Relaxed structures: SiC

Biaxial strain was applied to SiC in the (10-10) plane. Positive strain is tensile. The atoms and the rest of the lattice relaxed, so that the only stress is the imposed one.

SiC (P3m1), -1% biaxial strain in the (10-10) plane, relaxed in PBE (GPAW):
{"group": "Cm", "cell": {"a": 5.386, "b": 3.068, "c": 47.697, "beta": 90.04}, "sites": [["C", "2a", 0.0007, 0, 0.7763], ["C", "2a", 0.0019, 0, 0.987], ["C", "2a", 0.0031, 0, 0.1975], ["C", "2a", 0.1636, 0.5, 0.8817], ["C", "2a", 0.1648, 0.5, 0.0923], ["C", "2a", 0.1661, 0.5, 0.3026], ["C", "2a", 0.1668, 0.5, 0.4079], ["C", "2a", 0.1677, 0.5, 0.5132], ["C", "2a", 0.1692, 0.5, 0.7238], ["C", "2a", 0.3307, 0, 0.6185], ["C", "2a", 0.3322, 0, 0.8289], ["C", "2a", 0.3328, 0, 0.9342], ["C", "2a", 0.3334, 0, 0.0395], ["C", "2a", 0.3339, 0, 0.1448], ["C", "2a", 0.3346, 0, 0.2501], ["C", "2a", 0.3361, 0, 0.4607], ["C", "2a", 0.4976, 0.5, 0.3554], ["C", "2a", 0.4993, 0.5, 0.5658], ["C", "2a", 0.4999, 0.5, 0.671], ["Si", "2a", 0.0007, 0, 0.9473], ["Si", "2a", 0.0013, 0, 0.7368], ["Si", "2a", 0.0018, 0, 0.1579], ["Si", "2a", 0.1644, 0.5, 0.842], ["Si", "2a", 0.1656, 0.5, 0.0526], ["Si", "2a", 0.1656, 0.5, 0.3684], ["Si", "2a", 0.1668, 0.5, 0.2631], ["Si", "2a", 0.1679, 0.5, 0.6842], ["Si", "2a", 0.1683, 0.5, 0.4737], ["Si", "2a", 0.3315, 0, 0.5789], ["Si", "2a", 0.3316, 0, 0.8946], ["Si", "2a", 0.3327, 0, 0.1052], ["Si", "2a", 0.3329, 0, 0.7894], ["Si", "2a", 0.3341, 0, 0.9999], ["Si", "2a", 0.3348, 0, 0.421], ["Si", "2a", 0.3352, 0, 0.2105], ["Si", "2a", 0.4984, 0.5, 0.3157], ["Si", "2a", 0.4988, 0.5, 0.6315], ["Si", "2a", 0.4999, 0.5, 0.5262]]}

SiC (P3m1), +1% biaxial strain in the (10-10) plane, relaxed in PBE (GPAW):
{"group": "Cm", "cell": {"a": 5.351, "b": 3.13, "c": 48.66, "beta": 90.04}, "sites": [["C", "2a", 0.0007, 0, 0.7763], ["C", "2a", 0.0018, 0, 0.9869], ["C", "2a", 0.0028, 0, 0.1975], ["C", "2a", 0.1643, 0.5, 0.6185], ["C", "2a", 0.1657, 0.5, 0.8288], ["C", "2a", 0.1662, 0.5, 0.9341], ["C", "2a", 0.1667, 0.5, 0.0394], ["C", "2a", 0.1671, 0.5, 0.1447], ["C", "2a", 0.1678, 0.5, 0.25], ["C", "2a", 0.1691, 0.5, 0.4606], ["C", "2a", 0.3306, 0, 0.8816], ["C", "2a", 0.3316, 0, 0.0922], ["C", "2a", 0.3328, 0, 0.3026], ["C", "2a", 0.3334, 0, 0.4078], ["C", "2a", 0.3342, 0, 0.5131], ["C", "2a", 0.3357, 0, 0.7237], ["C", "2a", 0.4978, 0.5, 0.3553], ["C", "2a", 0.4993, 0.5, 0.5657], ["C", "2a", 0.5, 0.5, 0.671], ["Si", "2a", 0.0007, 0, 0.9474], ["Si", "2a", 0.0013, 0, 0.7369], ["Si", "2a", 0.0017, 0, 0.1579], ["Si", "2a", 0.165, 0.5, 0.5789], ["Si", "2a", 0.1652, 0.5, 0.8947], ["Si", "2a", 0.1661, 0.5, 0.1053], ["Si", "2a", 0.1663, 0.5, 0.7894], ["Si", "2a", 0.1674, 0.5, 0], ["Si", "2a", 0.1679, 0.5, 0.4211], ["Si", "2a", 0.1684, 0.5, 0.2106], ["Si", "2a", 0.3314, 0, 0.8421], ["Si", "2a", 0.3323, 0, 0.3684], ["Si", "2a", 0.3324, 0, 0.0527], ["Si", "2a", 0.3334, 0, 0.2632], ["Si", "2a", 0.3345, 0, 0.6842], ["Si", "2a", 0.3347, 0, 0.4737], ["Si", "2a", 0.4985, 0.5, 0.3158], ["Si", "2a", 0.4989, 0.5, 0.6316], ["Si", "2a", 0.4999, 0.5, 0.5263]]}

SiC (P3m1), +2% biaxial strain in the (10-10) plane, relaxed in PBE (GPAW):
{"group": "Cm", "cell": {"a": 5.335, "b": 3.161, "c": 49.142, "beta": 90.07}, "sites": [["C", "2a", 0.0013, 0, 0.7763], ["C", "2a", 0.0035, 0, 0.9869], ["C", "2a", 0.0054, 0, 0.1974], ["C", "2a", 0.1621, 0.5, 0.6184], ["C", "2a", 0.1648, 0.5, 0.8288], ["C", "2a", 0.1657, 0.5, 0.9341], ["C", "2a", 0.1668, 0.5, 0.0394], ["C", "2a", 0.1676, 0.5, 0.1447], ["C", "2a", 0.1688, 0.5, 0.25], ["C", "2a", 0.1715, 0.5, 0.4606], ["C", "2a", 0.3281, 0, 0.8816], ["C", "2a", 0.33, 0, 0.0922], ["C", "2a", 0.3324, 0, 0.3025], ["C", "2a", 0.3335, 0, 0.4078], ["C", "2a", 0.335, 0, 0.5131], ["C", "2a", 0.3378, 0, 0.7237], ["C", "2a", 0.4957, 0.5, 0.3553], ["C", "2a", 0.4987, 0.5, 0.5657], ["C", "2a", 0.4999, 0.5, 0.671], ["Si", "2a", 0.0013, 0, 0.9474], ["Si", "2a", 0.0024, 0, 0.7369], ["Si", "2a", 0.0032, 0, 0.158], ["Si", "2a", 0.1634, 0.5, 0.579], ["Si", "2a", 0.1637, 0.5, 0.8947], ["Si", "2a", 0.1656, 0.5, 0.1053], ["Si", "2a", 0.166, 0.5, 0.7895], ["Si", "2a", 0.1681, 0.5, 0], ["Si", "2a", 0.1691, 0.5, 0.4211], ["Si", "2a", 0.17, 0.5, 0.2106], ["Si", "2a", 0.3295, 0, 0.8421], ["Si", "2a", 0.3314, 0, 0.3685], ["Si", "2a", 0.3315, 0, 0.0527], ["Si", "2a", 0.3335, 0, 0.2632], ["Si", "2a", 0.3355, 0, 0.6842], ["Si", "2a", 0.3361, 0, 0.4738], ["Si", "2a", 0.4971, 0.5, 0.3158], ["Si", "2a", 0.4978, 0.5, 0.6316], ["Si", "2a", 0.4997, 0.5, 0.5263]]}

SiC (P3m1), +2% biaxial strain in the (10-10) plane, relaxed in r2SCAN (VASP):
{"group": "Cm", "cell": {"a": 5.3, "b": 3.139, "c": 48.795, "beta": 90.07}, "sites": [["C", "2a", 0.0002, 0, 0.329], ["C", "2a", 0.0014, 0, 0.4343], ["C", "2a", 0.004, 0, 0.6447], ["C", "2a", 0.1625, 0.5, 0.2763], ["C", "2a", 0.165, 0.5, 0.4869], ["C", "2a", 0.1663, 0.5, 0.5922], ["C", "2a", 0.1675, 0.5, 0.6975], ["C", "2a", 0.1699, 0.5, 0.9078], ["C", "2a", 0.172, 0.5, 0.1184], ["C", "2a", 0.3286, 0, 0.5394], ["C", "2a", 0.3311, 0, 0.75], ["C", "2a", 0.3322, 0, 0.8553], ["C", "2a", 0.3332, 0, 0.9606], ["C", "2a", 0.3343, 0, 0.0659], ["C", "2a", 0.3354, 0, 0.1712], ["C", "2a", 0.3379, 0, 0.3815], ["C", "2a", 0.4946, 0.5, 0.8026], ["C", "2a", 0.4967, 0.5, 0.0131], ["C", "2a", 0.4989, 0.5, 0.2237], ["Si", "2a", 0.0002, 0, 0.4737], ["Si", "2a", 0.0024, 0, 0.3684], ["Si", "2a", 0.0027, 0, 0.6842], ["Si", "2a", 0.1638, 0.5, 0.5262], ["Si", "2a", 0.1647, 0.5, 0.3158], ["Si", "2a", 0.1663, 0.5, 0.7368], ["Si", "2a", 0.1684, 0.5, 0.9473], ["Si", "2a", 0.1685, 0.5, 0.6315], ["Si", "2a", 0.1706, 0.5, 0.1579], ["Si", "2a", 0.3298, 0, 0.7894], ["Si", "2a", 0.3308, 0, 0.5789], ["Si", "2a", 0.3319, 0, 0], ["Si", "2a", 0.3341, 0, 0.2105], ["Si", "2a", 0.3343, 0, 0.8947], ["Si", "2a", 0.3364, 0, 0.1053], ["Si", "2a", 0.3366, 0, 0.421], ["Si", "2a", 0.4968, 0.5, 0.8421], ["Si", "2a", 0.4978, 0.5, 0.2631], ["Si", "2a", 0.4989, 0.5, 0.0526]]}

SiC (P3m1), +2% biaxial strain in the (10-10) plane, other dimensions held, relaxed in PBE (GPAW):
{"group": "Cm", "cell": {"a": 5.368, "b": 3.161, "c": 49.142, "beta": 90.0}, "sites": [["C", "2a", 0.001, 0, 0.7763], ["C", "2a", 0.0026, 0, 0.9869], ["C", "2a", 0.004, 0, 0.1975], ["C", "2a", 0.1633, 0.5, 0.6185], ["C", "2a", 0.1653, 0.5, 0.8288], ["C", "2a", 0.166, 0.5, 0.9341], ["C", "2a", 0.1668, 0.5, 0.0394], ["C", "2a", 0.1674, 0.5, 0.1447], ["C", "2a", 0.1683, 0.5, 0.25], ["C", "2a", 0.1702, 0.5, 0.4606], ["C", "2a", 0.3295, 0, 0.8816], ["C", "2a", 0.3309, 0, 0.0922], ["C", "2a", 0.3326, 0, 0.3026], ["C", "2a", 0.3335, 0, 0.4078], ["C", "2a", 0.3346, 0, 0.5131], ["C", "2a", 0.3367, 0, 0.7237], ["C", "2a", 0.4968, 0.5, 0.3553], ["C", "2a", 0.499, 0.5, 0.5657], ["C", "2a", 0.4999, 0.5, 0.671], ["Si", "2a", 0.0009, 0, 0.9474], ["Si", "2a", 0.0018, 0, 0.7369], ["Si", "2a", 0.0023, 0, 0.1579], ["Si", "2a", 0.1642, 0.5, 0.5789], ["Si", "2a", 0.1645, 0.5, 0.8947], ["Si", "2a", 0.1659, 0.5, 0.1053], ["Si", "2a", 0.1662, 0.5, 0.7894], ["Si", "2a", 0.1677, 0.5, 0], ["Si", "2a", 0.1684, 0.5, 0.4211], ["Si", "2a", 0.1691, 0.5, 0.2106], ["Si", "2a", 0.3305, 0, 0.8421], ["Si", "2a", 0.3319, 0, 0.3685], ["Si", "2a", 0.3319, 0, 0.0527], ["Si", "2a", 0.3335, 0, 0.2632], ["Si", "2a", 0.3349, 0, 0.6842], ["Si", "2a", 0.3354, 0, 0.4737], ["Si", "2a", 0.4978, 0.5, 0.3158], ["Si", "2a", 0.4983, 0.5, 0.6316], ["Si", "2a", 0.4998, 0.5, 0.5263]]}
